Relaxed structures: MgZnSSe

In MgZnSSe, one S atom in 12 (next to 4 Zn) was replaced by Cl or Sb. All runs used one cell of 48 atoms, in which the atoms and the lattice relaxed.

Cl substituting for S (next to 4 Zn) in MgZnSSe (P3m1), 1 in 12, spin-polarized, relaxed in PBE:
{"group": "P3m1", "cell": {"a": 8.135, "c": 19.903}, "sites": [["Cl", "1a", 0, 0, 0.8836], ["Mg", "1a", 0, 0, 0.4928], ["Mg", "1b", "1/3", "2/3", 0.6715], ["Mg", "1c", "2/3", "1/3", 0.1628], ["Mg", "3d", 0.1669, 0.3338, 0.163], ["Mg", "3d", 0.3347, 0.1673, 0.6727], ["Mg", "3d", 0.5003, 0.0006, 0.4927], ["S", "1b", "1/3", "2/3", 0.2014], ["S", "1c", "2/3", "1/3", 0.038], ["S", "3d", 0.1669, 0.3337, 0.0377], ["S", "3d", 0.3332, 0.1666, 0.2012], ["S", "3d", 0.5012, 0.0025, 0.8835], ["Se", "1a", 0, 0, 0.3623], ["Se", "1b", "1/3", "2/3", 0.5422], ["Se", "1c", "2/3", "1/3", 0.7223], ["Se", "3d", 0.1665, 0.3331, 0.7222], ["Se", "3d", 0.3332, 0.1666, 0.543], ["Se", "3d", 0.5001, 0.0002, 0.3623], ["Zn", "1a", 0, 0, 0.0136], ["Zn", "1b", "1/3", "2/3", 0.3204], ["Zn", "1c", "2/3", "1/3", 0.8465], ["Zn", "3d", 0.1824, 0.3649, 0.8453], ["Zn", "3d", 0.3332, 0.1666, 0.3201], ["Zn", "3d", 0.5009, 0.0018, 0.0038]]}

Sb substituting for S (next to 4 Zn) in MgZnSSe (P3m1), 1 in 12, spin-polarized, relaxed in PBE:
{"group": "P3m1", "cell": {"a": 8.102, "c": 20.074}, "sites": [["Mg", "1a", 0, 0, 0.4932], ["Mg", "1b", "1/3", "2/3", 0.6646], ["Mg", "1c", "2/3", "1/3", 0.1611], ["Mg", "3d", 0.1682, 0.3364, 0.1651], ["Mg", "3d", 0.335, 0.1675, 0.6732], ["Mg", "3d", 0.5021, 0.0042, 0.4924], ["S", "1b", "1/3", "2/3", 0.2061], ["S", "1c", "2/3", "1/3", 0.0369], ["S", "3d", 0.0009, 0.5004, 0.8835], ["S", "3d", 0.17, 0.34, 0.0425], ["S", "3d", 0.3344, 0.1672, 0.2024], ["Sb", "1a", 0, 0, 0.8833], ["Se", "1a", 0, 0, 0.3631], ["Se", "1b", "1/3", "2/3", 0.5373], ["Se", "1c", "2/3", "1/3", 0.7242], ["Se", "3d", 0.1702, 0.3404, 0.7185], ["Se", "3d", 0.3333, 0.1666, 0.5438], ["Se", "3d", 0.501, 0.002, 0.3633], ["Zn", "1a", 0, 0, 0.0106], ["Zn", "1b", "1/3", "2/3", 0.3228], ["Zn", "1c", "2/3", "1/3", 0.8479], ["Zn", "3d", 0.0039, 0.5019, 0.0035], ["Zn", "3d", 0.1783, 0.3565, 0.8419], ["Zn", "3d", 0.3336, 0.1668, 0.3196]]}
